Relaxed structures: GaAl4As5

In GaAl4As5, every Al atom was replaced by B, In or Sb. Each began in the structure of GaAl4As5, and the atoms and the lattice relaxed within its symmetry.

GaAl4As5 (Cm), relaxed in HISS (our DFT code):
{"group": "Cm", "cell": {"a": 13.264, "b": 3.999, "c": 9.796, "beta": 119.5}, "sites": [["Al", "2a", 0.0003, 0, 0.0001], ["Al", "2a", 0.1001, 0.5, 0.3999], ["Al", "2a", 0.2, 0, 0.8005], ["Al", "2a", 0.3997, 0, 0.5997], ["As", "2a", 0.1002, 0.5, 0.15], ["As", "2a", 0.1998, 0, 0.5502], ["As", "2a", 0.3002, 0.5, 0.9503], ["As", "2a", 0.4, 0, 0.3498], ["As", "2a", 0.4998, 0.5, 0.7497], ["Ga", "2a", 0.3, 0.5, 0.1999]]}

GaAl4As5 (Cm), relaxed in LDA (CP2K):
{"group": "Cm", "cell": {"a": 13.201, "b": 3.985, "c": 9.748, "beta": 119.55}, "sites": [["Al", "2a", 0.0004, 0, 0.0002], ["Al", "2a", 0.1002, 0.5, 0.3999], ["Al", "2a", 0.1999, 0, 0.8006], ["Al", "2a", 0.3997, 0, 0.5998], ["As", "2a", 0.0998, 0.5, 0.1498], ["As", "2a", 0.1998, 0, 0.5502], ["As", "2a", 0.3001, 0.5, 0.9498], ["As", "2a", 0.4003, 0, 0.3502], ["As", "2a", 0.4997, 0.5, 0.7496], ["Ga", "2a", 0.3001, 0.5, 0.1999]]}

GaB4As5 (Cm), relaxed in PBEsol (our DFT code):
{"group": "Cm", "cell": {"a": 11.568, "b": 3.477, "c": 8.58, "beta": 119.04}, "sites": [["As", "2a", 0.0045, 0, 0.7583], ["As", "2a", 0.0765, 0.5, 0.1448], ["As", "2a", 0.205, 0, 0.5445], ["As", "2a", 0.293, 0.5, 0.9173], ["As", "2a", 0.4226, 0, 0.3885], ["B", "2a", 0.106, 0.5, 0.4051], ["B", "2a", 0.1951, 0, 0.7814], ["B", "2a", 0.4071, 0, 0.6176], ["B", "2a", 0.4923, 0.5, 0.9941], ["Ga", "2a", 0.2979, 0.5, 0.1984]]}

GaB4As5 (Cm), relaxed in HISS (our DFT code):
{"group": "Cm", "cell": {"a": 11.54, "b": 3.464, "c": 8.557, "beta": 119.03}, "sites": [["As", "2a", 0.0779, 0.5, 0.6124], ["As", "2a", 0.2066, 0, 0.0815], ["As", "2a", 0.2952, 0.5, 0.4551], ["As", "2a", 0.4228, 0, 0.8552], ["As", "2a", 0.4958, 0.5, 0.2422], ["B", "2a", 0.0077, 0, 0.006], ["B", "2a", 0.0932, 0.5, 0.3833], ["B", "2a", 0.3045, 0.5, 0.2179], ["B", "2a", 0.3943, 0, 0.595], ["Ga", "2a", 0.2019, 0, 0.8014]]}

GaB4As5 (Cm), relaxed in LDA (CP2K):
{"group": "Cm", "cell": {"a": 11.484, "b": 3.453, "c": 8.518, "beta": 119.04}, "sites": [["As", "2a", 0.0774, 0.5, 0.6115], ["As", "2a", 0.2069, 0, 0.0827], ["As", "2a", 0.295, 0.5, 0.4553], ["As", "2a", 0.4235, 0, 0.8552], ["As", "2a", 0.4956, 0.5, 0.2418], ["B", "2a", 0.0076, 0, 0.0058], ["B", "2a", 0.093, 0.5, 0.3826], ["B", "2a", 0.3048, 0.5, 0.2185], ["B", "2a", 0.394, 0, 0.5948], ["Ga", "2a", 0.2021, 0, 0.8017]]}

GaIn4As5 (Cm), relaxed in HISS (our DFT code):
{"group": "Cm", "cell": {"a": 14.016, "b": 4.223, "c": 10.361, "beta": 119.39}, "sites": [["As", "2a", 0.1108, 0.5, 0.1535], ["As", "2a", 0.1979, 0, 0.5527], ["As", "2a", 0.3038, 0.5, 0.9648], ["As", "2a", 0.3904, 0, 0.3334], ["As", "2a", 0.4977, 0.5, 0.7467], ["Ga", "2a", 0.3001, 0.5, 0.1991], ["In", "2a", 0.0037, 0, 0.0032], ["In", "2a", 0.0969, 0.5, 0.3973], ["In", "2a", 0.202, 0, 0.808], ["In", "2a", 0.3967, 0, 0.5913]]}

GaIn4As5 (Cm), relaxed in LDA (CP2K):
{"group": "Cm", "cell": {"a": 13.973, "b": 4.216, "c": 10.326, "beta": 119.47}, "sites": [["As", "2a", 0.1111, 0.5, 0.1537], ["As", "2a", 0.1978, 0, 0.5528], ["As", "2a", 0.3039, 0.5, 0.9652], ["As", "2a", 0.39, 0, 0.3326], ["As", "2a", 0.4975, 0.5, 0.7465], ["Ga", "2a", 0.3003, 0.5, 0.1993], ["In", "2a", 0.0038, 0, 0.0034], ["In", "2a", 0.0967, 0.5, 0.3973], ["In", "2a", 0.2022, 0, 0.8085], ["In", "2a", 0.3967, 0, 0.5908]]}

GaSb4As5 (Cm), relaxed in r2SCAN (our DFT code):
{"group": "Cm", "cell": {"a": 15.298, "b": 3.886, "c": 13.677, "beta": 120.25}, "sites": [["As", "2a", 0.1181, 0, 0.569], ["As", "2a", 0.1184, 0.5, 0.1295], ["As", "2a", 0.3597, 0.5, 0.0659], ["As", "2a", 0.378, 0, 0.3277], ["As", "2a", 0.4851, 0.5, 0.6214], ["Ga", "2a", 0.299, 0.5, 0.1993], ["Sb", "2a", 0.0709, 0, 0.9796], ["Sb", "2a", 0.0742, 0.5, 0.4181], ["Sb", "2a", 0.2409, 0, 0.9352], ["Sb", "2a", 0.3556, 0, 0.5043]]}

GaSb4As5 (Cm), relaxed in PBEsol (our DFT code):
{"group": "Cm", "cell": {"a": 14.421, "b": 3.867, "c": 12.992, "beta": 118.87}, "sites": [["As", "2a", 0.1086, 0.5, 0.1311], ["As", "2a", 0.1302, 0, 0.5789], ["As", "2a", 0.3614, 0.5, 0.0535], ["As", "2a", 0.381, 0, 0.3284], ["As", "2a", 0.4881, 0.5, 0.6345], ["Ga", "2a", 0.2976, 0.5, 0.196], ["Sb", "2a", 0.0586, 0, 0.9739], ["Sb", "2a", 0.0872, 0.5, 0.4209], ["Sb", "2a", 0.2348, 0, 0.9206], ["Sb", "2a", 0.3527, 0, 0.5121]]}

GaSb4As5 (Cm), relaxed in HISS (our DFT code):
{"group": "Cm", "cell": {"a": 15.235, "b": 3.855, "c": 13.623, "beta": 119.52}, "sites": [["As", "2a", 0.1153, 0, 0.5673], ["As", "2a", 0.1237, 0.5, 0.1366], ["As", "2a", 0.3558, 0.5, 0.0599], ["As", "2a", 0.3816, 0, 0.3271], ["As", "2a", 0.4805, 0.5, 0.6163], ["Ga", "2a", 0.3023, 0.5, 0.1999], ["Sb", "2a", 0.0735, 0, 0.9884], ["Sb", "2a", 0.076, 0.5, 0.4197], ["Sb", "2a", 0.2366, 0, 0.935], ["Sb", "2a", 0.3546, 0, 0.4998]]}

GaSb4As5 (Cm), relaxed in LDA (CP2K):
{"group": "Cm", "cell": {"a": 14.172, "b": 3.852, "c": 12.715, "beta": 118.57}, "sites": [["As", "2a", 0.1047, 0.5, 0.1289], ["As", "2a", 0.1336, 0, 0.5796], ["As", "2a", 0.3623, 0.5, 0.053], ["As", "2a", 0.3797, 0, 0.3291], ["As", "2a", 0.491, 0.5, 0.6403], ["Ga", "2a", 0.296, 0.5, 0.1966], ["Sb", "2a", 0.0556, 0, 0.9691], ["Sb", "2a", 0.0878, 0.5, 0.4182], ["Sb", "2a", 0.2356, 0, 0.917], ["Sb", "2a", 0.3538, 0, 0.5181]]}
